Relaxed structures: CdHg3Se4

In CdHg3Se4, a fraction x of the Cd atoms was replaced by Pb. Every composition used one cell of 16 atoms with 2 of these sites, and the atoms and the lattice relaxed.

CdHg3Se4 (Pmn21), relaxed in r2SCAN (VASP):
{"group": "Pmn2_1", "cell": {"a": 8.74, "b": 7.563, "c": 7.149}, "sites": [["Cd", "2a", 0, 0.1668, 0.5008], ["Hg", "2a", 0, 0.8339, 0.0011], ["Hg", "4b", 0.2498, 0.6663, 0.5011], ["Se", "2a", 0, 0.1675, 0.8738], ["Se", "2a", 0, 0.8351, 0.3768], ["Se", "4b", 0.2489, 0.3322, 0.3769]]}

CdHg3Se4 (Pmn21), relaxed in PBEsol (VASP):
{"group": "Pmn2_1", "cell": {"a": 8.675, "b": 7.505, "c": 7.09}, "sites": [["Cd", "2a", 0, 0.1667, 0.5006], ["Hg", "2a", 0, 0.8341, 0.0007], ["Hg", "4b", 0.2498, 0.6666, 0.5012], ["Se", "2a", 0, 0.1676, 0.874], ["Se", "2a", 0, 0.8349, 0.3766], ["Se", "4b", 0.249, 0.3324, 0.3771]]}

CdPbHg6Se8 (Pm), relaxed in PBEsol (VASP):
{"group": "Pm", "cell": {"a": 7.185, "b": 8.774, "c": 7.615, "beta": 90.35}, "sites": [["Cd", "1b", 0.001, 0.5, 0.1648], ["Hg", "1a", 0.9979, 0, 0.1747], ["Hg", "1b", 0.5002, 0.5, 0.834], ["Hg", "2c", 0.5028, 0.2583, 0.3326], ["Hg", "2c", 0.9971, 0.2583, 0.6606], ["Pb", "1a", 0.506, 0, 0.8409], ["Se", "1a", 0.3674, 0, 0.2009], ["Se", "1a", 0.9172, 0, 0.8312], ["Se", "1b", 0.3711, 0.5, 0.1604], ["Se", "1b", 0.8724, 0.5, 0.8365], ["Se", "2c", 0.3683, 0.2649, 0.6557], ["Se", "2c", 0.8738, 0.2537, 0.3294]]}

PbHg3Se4 (Pmn21), relaxed in PBEsol (VASP):
{"group": "Pmn2_1", "cell": {"a": 8.851, "b": 7.691, "c": 7.344}, "sites": [["Hg", "2a", 0, 0.8223, 0.0004], ["Hg", "4b", 0.2496, 0.6637, 0.4984], ["Pb", "2a", 0, 0.1646, 0.5078], ["Se", "2a", 0, 0.1595, 0.9138], ["Se", "2a", 0, 0.8095, 0.3645], ["Se", "4b", 0.2366, 0.6561, 0.8626]]}
